Crystal record: Lu5ScWO12 (P1)

This crystal was derived from Y6WO12 (R-3) by replacing 83.3% of the Y by Lu in an ordered pattern, then replacing Y by Sc.

r2SCAN: meta-GGA DFT (our DFT code), gave the structure
HSE06: hybrid DFT (our DFT code), at the r2SCAN geometry
PBEsol: plane-wave DFT (our DFT code), relaxed for itself

Computing times, on virtual CPUs of a shared AMD EPYC server
Method | k-points | One run
r2SCAN (our DFT code) | 4×4×4 | 2.4 min on 2 CPUs
PBEsol (our DFT code) | 4×4×4 | 2.1 min on 1 CPU
TASK (VASP) | 4×4×4 | not given
HSE06 (our DFT code) | 2×2×2 | 83 s on 1 CPU
HSE12+SOC (our DFT code) | 2×2×2 | 3.8 min on 4 CPUs
One run is the wall time to compute the 19-atom cell from scratch, at fixed geometry with those k-points, plus any analysis of its bands, orbitals and charges, which differs between methods.

Spin-orbit coupling is left out of the properties listed below, though the crystal holds W.

The crystal is triclinic, P1 (No. 1), with a = 6.214 Å, b = 6.301 Å, c = 6.344 Å, α = 99.3°, β = 98.2°, γ = 99.1°. Its sites are O (0.432, 0.590, 0.175), (0.582, 0.410, 0.818), (0.167, 0.425, 0.595), (0.821, 0.572, 0.419), (0.593, 0.182, 0.429), (0.415, 0.822, 0.574), (0.918, 0.045, 0.707), (0.077, 0.955, 0.298), (0.696, 0.923, 0.036), (0.303, 0.077, 0.963), (0.025, 0.698, 0.909), (0.974, 0.295, 0.100); Lu (0.690, 0.862, 0.388), (0.315, 0.142, 0.611), (0.385, 0.681, 0.857), (0.615, 0.316, 0.139), (0.148, 0.609, 0.324); Sc (0.846, 0.398, 0.663); W (0.998, 0.999, 0.996).

At 0 K, r2SCAN finds no imaginary vibration at the zone centre.

Method | Band gap (eV) | Formation energy (eV/atom) | Volume per atom (Å³) | Mean static permittivity
r2SCAN | 3.16 | −3.597 | 12.55 | 23.9
HSE06 | 4.45 | n/a | n/a | n/a
PBEsol | 2.79 | −3.369 | 12.40 | 24.5

In r2SCAN the gap is indirect; the valence edge is mainly O p and Lu f; the conduction edge is mainly W d.